Relaxed structures: CsK2Au3Br6

In CsK2Au3Br6, every K atom was replaced by Li, Na, Rb or Ag. Each began in the structure of CsK2Au3Br6, and the atoms and the lattice relaxed within its symmetry.

CsK2Au3Br6 (C2/m), relaxed in r2SCAN+SOC:
{"group": "C2/m", "cell": {"a": 9.385, "b": 16.246, "c": 8.194, "beta": 112.18}, "sites": [["Au", "2d", 0, 0.5, 0.5], ["Au", "4h", 0, 0.1794, 0.5], ["Br", "4i", 0.0779, 0.5, 0.814], ["Br", "8j", 0.119, 0.1796, 0.8149], ["Cs", "2a", 0, 0, 0], ["K", "4g", 0, 0.3328, 0]]}

CsLi2Au3Br6 (C2/m), unstable to distortion according to a learned potential, relaxed in PBEsol (doubtful: two programs disagree under PBEsol):
{"group": "C2/m", "cell": {"a": 7.684, "b": 12.91, "c": 8.028, "beta": 105.2}, "sites": [["Au", "2d", 0, 0.5, 0.5], ["Au", "4h", 0, 0.2388, 0.5], ["Br", "4i", 0.0101, 0.5, 0.8012], ["Br", "8j", 0.1473, 0.2214, 0.8012], ["Cs", "2a", 0, 0, 0], ["Li", "4g", 0, 0.3318, 0]]}

CsLi2Au3Br6 (C2/m), unstable to distortion according to a learned potential, relaxed in r2SCAN+SOC:
{"group": "C2/m", "cell": {"a": 7.719, "b": 13.224, "c": 8.113, "beta": 104.97}, "sites": [["Au", "2d", 0, 0.5, 0.5], ["Au", "4h", 0, 0.2306, 0.5], ["Br", "4i", 0.0088, 0.5, 0.7988], ["Br", "8j", 0.1434, 0.2192, 0.8002], ["Cs", "2a", 0, 0, 0], ["Li", "4g", 0, 0.3321, 0]]}

CsNa2Au3Br6 (C2/m), relaxed in PBEsol (doubtful: two programs disagree under PBEsol):
{"group": "C2/m", "cell": {"a": 8.455, "b": 14.576, "c": 8.086, "beta": 109.24}, "sites": [["Au", "2d", 0, 0.5, 0.5], ["Au", "4h", 0, 0.1962, 0.5], ["Br", "4i", 0.0512, 0.5, 0.8082], ["Br", "8j", 0.1313, 0.1952, 0.8096], ["Cs", "2a", 0, 0, 0], ["Na", "4g", 0, 0.3328, 0]]}

CsNa2Au3Br6 (C2/m), relaxed in r2SCAN+SOC:
{"group": "C2/m", "cell": {"a": 8.373, "b": 14.115, "c": 8.184, "beta": 106.63}, "sites": [["Au", "2d", 0, 0.5, 0.5], ["Au", "4h", 0, 0.205, 0.5], ["Br", "4i", 0.0517, 0.5, 0.8037], ["Br", "8j", 0.1424, 0.2018, 0.7991], ["Cs", "2a", 0, 0, 0], ["Na", "4g", 0, 0.332, 0]]}

CsRb2Au3Br6 (C2/m), relaxed in PBEsol (doubtful: two programs disagree under PBEsol):
{"group": "C2/m", "cell": {"a": 9.883, "b": 16.961, "c": 7.901, "beta": 113.67}, "sites": [["Au", "2d", 0, 0.5, 0.5], ["Au", "4h", 0, 0.1719, 0.5], ["Br", "4i", 0.1011, 0.5, 0.8288], ["Br", "8j", 0.1187, 0.1722, 0.8283], ["Cs", "2a", 0, 0, 0], ["Rb", "4g", 0, 0.3329, 0]]}

CsRb2Au3Br6 (C2/m), relaxed in r2SCAN+SOC:
{"group": "C2/m", "cell": {"a": 9.85, "b": 17.075, "c": 8.135, "beta": 113.89}, "sites": [["Au", "2d", 0, 0.5, 0.5], ["Au", "4h", 0, 0.1728, 0.5], ["Br", "4i", 0.0926, 0.5, 0.8212], ["Br", "8j", 0.1139, 0.173, 0.8216], ["Cs", "2a", 0, 0, 0], ["Rb", "4g", 0, 0.3329, 0]]}

CsRb2Au3Br6 (C2/m), held on the lattice of CsK2Au3Br6, relaxed in r2SCAN (doubtful: two programs disagree under PBEsol):
{"group": "C2/m", "cell": {"a": 9.344, "b": 16.238, "c": 8.238, "beta": 112.3}, "sites": [["Au", "2d", 0, 0.5, 0.5], ["Au", "4h", 0, 0.1739, 0.5], ["Br", "4i", 0.0872, 0.5, 0.813], ["Br", "8j", 0.1116, 0.1739, 0.8135], ["Cs", "2a", 0, 0, 0], ["Rb", "4g", 0, 0.3329, 0]]}

CsRb2Au3Br6 (C2/m), held on the lattice of CsK2Au3Br6, relaxed in PBEsol (doubtful: two programs disagree under PBEsol):
{"group": "C2/m", "cell": {"a": 9.474, "b": 16.373, "c": 7.968, "beta": 113.01}, "sites": [["Au", "2d", 0, 0.5, 0.5], ["Au", "4h", 0, 0.1724, 0.5], ["Br", "4i", 0.0956, 0.5, 0.8234], ["Br", "8j", 0.1157, 0.1726, 0.8234], ["Cs", "2a", 0, 0, 0], ["Rb", "4g", 0, 0.3329, 0]]}

CsRb2Au3Br6 (C2/m), held on the lattice of CsK2Au3Br6, relaxed in r2SCAN+SOC:
{"group": "C2/m", "cell": {"a": 9.364, "b": 16.274, "c": 8.208, "beta": 112.42}, "sites": [["Au", "2d", 0, 0.5, 0.5], ["Au", "4h", 0, 0.1738, 0.5], ["Br", "4i", 0.0875, 0.5, 0.8137], ["Br", "8j", 0.1118, 0.1738, 0.8142], ["Cs", "2a", 0, 0, 0], ["Rb", "4g", 0, 0.3329, 0]]}
